Relaxed structures: MgScAlO4

Biaxial strain was applied to MgScAlO4 in the (0001) plane. Positive strain is tensile. Indices refer to the conventional cell of the ordered crystal (R3m). The atoms and the rest of the lattice relaxed, so that the only stress is the imposed one.

MgScAlO4 (R3m), relaxed in PBEsol (SIESTA):
{"group": "R3m", "cell": {"a": 3.252, "c": 24.849}, "sites": [["Al", "3a", 0, 0, 0.2135], ["Mg", "3a", 0, 0, 0.7827], ["O", "3a", 0, 0, 0.138], ["O", "3a", 0, 0, 0.2883], ["O", "3a", 0, 0, 0.7025], ["O", "3a", 0, 0, 0.8794], ["Sc", "3a", 0, 0, 0.9953]]}

MgScAlO4 (R3m), +0.5% biaxial strain in the (0001) plane, relaxed in PBE (VASP):
{"group": "R3m", "cell": {"a": 3.286, "c": 24.961}, "sites": [["Al", "3a", 0, 0, 0.7868], ["Mg", "3a", 0, 0, 0.2168], ["O", "3a", 0, 0, 0.121], ["O", "3a", 0, 0, 0.2968], ["O", "3a", 0, 0, 0.7122], ["O", "3a", 0, 0, 0.8621], ["Sc", "3a", 0, 0, 0.0044]]}

MgScAlO4 (R3m), +0.5% biaxial strain in the (0001) plane, relaxed in PBEsol (SIESTA):
{"group": "R3m", "cell": {"a": 3.268, "c": 24.746}, "sites": [["Al", "3a", 0, 0, 0.7865], ["Mg", "3a", 0, 0, 0.2171], ["O", "3a", 0, 0, 0.1206], ["O", "3a", 0, 0, 0.2976], ["O", "3a", 0, 0, 0.7116], ["O", "3a", 0, 0, 0.8622], ["Sc", "3a", 0, 0, 0.0047]]}

MgScAlO4 (R3m), +1% biaxial strain in the (0001) plane, relaxed in PBE (VASP):
{"group": "R3m", "cell": {"a": 3.302, "c": 24.854}, "sites": [["Al", "3a", 0, 0, 0.7868], ["Mg", "3a", 0, 0, 0.2166], ["O", "3a", 0, 0, 0.1211], ["O", "3a", 0, 0, 0.297], ["O", "3a", 0, 0, 0.7122], ["O", "3a", 0, 0, 0.8623], ["Sc", "3a", 0, 0, 0.0044]]}

MgScAlO4 (R3m), +1% biaxial strain in the (0001) plane, relaxed in PBEsol (SIESTA):
{"group": "R3m", "cell": {"a": 3.284, "c": 24.644}, "sites": [["Al", "3a", 0, 0, 0.2135], ["Mg", "3a", 0, 0, 0.7831], ["O", "3a", 0, 0, 0.1376], ["O", "3a", 0, 0, 0.2885], ["O", "3a", 0, 0, 0.7023], ["O", "3a", 0, 0, 0.8793], ["Sc", "3a", 0, 0, 0.9953]]}

MgScAlO4 (R3m), +1.5% biaxial strain in the (0001) plane, relaxed in PBE (VASP):
{"group": "R3m", "cell": {"a": 3.318, "c": 24.748}, "sites": [["Al", "3a", 0, 0, 0.2132], ["Mg", "3a", 0, 0, 0.7837], ["O", "3a", 0, 0, 0.1375], ["O", "3a", 0, 0, 0.2879], ["O", "3a", 0, 0, 0.7029], ["O", "3a", 0, 0, 0.8788], ["Sc", "3a", 0, 0, 0.9956]]}

MgScAlO4 (R3m), +1.5% biaxial strain in the (0001) plane, relaxed in PBEsol (SIESTA):
{"group": "R3m", "cell": {"a": 3.301, "c": 24.539}, "sites": [["Al", "3a", 0, 0, 0.7865], ["Mg", "3a", 0, 0, 0.2167], ["O", "3a", 0, 0, 0.1207], ["O", "3a", 0, 0, 0.2979], ["O", "3a", 0, 0, 0.7113], ["O", "3a", 0, 0, 0.8625], ["Sc", "3a", 0, 0, 0.0047]]}

MgScAlO4 (R3m), +1.5% biaxial strain in the (0001) plane, other dimensions held, relaxed in PBE (VASP):
{"group": "R3m", "cell": {"a": 3.318, "c": 25.068}, "sites": [["Al", "3a", 0, 0, 0.2133], ["Mg", "3a", 0, 0, 0.7834], ["O", "3a", 0, 0, 0.138], ["O", "3a", 0, 0, 0.2878], ["O", "3a", 0, 0, 0.7029], ["O", "3a", 0, 0, 0.879], ["Sc", "3a", 0, 0, 0.9954]]}

MgScAlO4 (R3m), +1.5% biaxial strain in the (0001) plane, other dimensions held, relaxed in PBEsol (SIESTA):
{"group": "R3m", "cell": {"a": 3.301, "c": 24.85}, "sites": [["Al", "3a", 0, 0, 0.7864], ["Mg", "3a", 0, 0, 0.2169], ["O", "3a", 0, 0, 0.1206], ["O", "3a", 0, 0, 0.2979], ["O", "3a", 0, 0, 0.7115], ["O", "3a", 0, 0, 0.862], ["Sc", "3a", 0, 0, 0.0049]]}
